Computed properties of Hf3SnC4 (Pm)

Hf3SnC4 was built from Ge3SiC4 (Pm; itself made from C by substitution) by replacing Si by Sn, then replacing Ge by Hf.

Structure relaxed by r2SCAN in the program VASP. Also run on that structure: the hybrid HSE06 (VASP). Relaxed separately: PBEsol (VASP) and the machine-learned potential PET-OMat-S.

Computing times, on virtual CPUs of a shared Intel Xeon server
Method | k-points | One run
r2SCAN (VASP) | 8×13×5 | 5.3 min on 2 CPUs
PBEsol (VASP) | 8×13×5 | 3.8 min on 1 CPU
LAK (VASP) | 8×13×5 | 5.1 min on 2 CPUs
TM (VASP) | 8×13×5 | 30 min on 2 CPUs
HSE06 (VASP) | 8×14×6 | 1.7 h on 16 CPUs
PET-OMat-S | n/a | under 1 s on 1 CPU
One run is the wall time to compute the 8-atom cell from scratch, at fixed geometry with those k-points, plus any analysis of its bands, orbitals and charges, which differs between methods. HSE06 (VASP) takes its exact exchange from every second k-point along each axis.

An atom moved by 1.2 Å as the cell relaxed, so its bonds may not be those that it was built with. The cell's proportions changed by 36% as it relaxed. A machine-learned potential finds that this structure, once disturbed, distorts and gains at least 277 meV per atom. The formation energy's elemental references include diamond-cubic C. HSE06 tends to make a metal's bands too wide and its moments too large, so a GGA is often nearer to measurement. The density of states is a broadened average over interpolated bands, and can be 20% or more from the value at the Fermi level itself.

The crystal is monoclinic (Pm). Its primitive cell in fractional coordinates:
a, b, c = 5.357, 3.119, 6.669 Å; α, β, γ = 90°, 87.54°, 90°
C 0.3391 0.5 0.4068
C 0.2899 0 0.2718
C 0.6166 0.5 0.4446
C 0.7485 0.5 0.6468
Sn 0.0279 0 0.9707
Hf 0.5645 0.5 0.117
Hf 0.9416 0 0.4532
Hf 0.4718 0 0.6891

At 0 K, PET-OMat-S finds it unstable, with imaginary vibration at the zone centre (down to 465i cm⁻¹). In r2SCAN it is unstable against its elements.

Property | r2SCAN | HSE06 | PBEsol | PET-OMat-S
Formation energy (eV/atom) | 0.176 | n/a | 0.179 | 0.220
Volume per atom (Å³) | 13.91 | n/a | 13.51 | 14.13
Density of states at E_F (states/eV per atom) | 0.32 | 0.19 | 0.38 | n/a

It has no band gap in r2SCAN, and the states at the Fermi level are mainly Hf d. It has none in HSE06 either.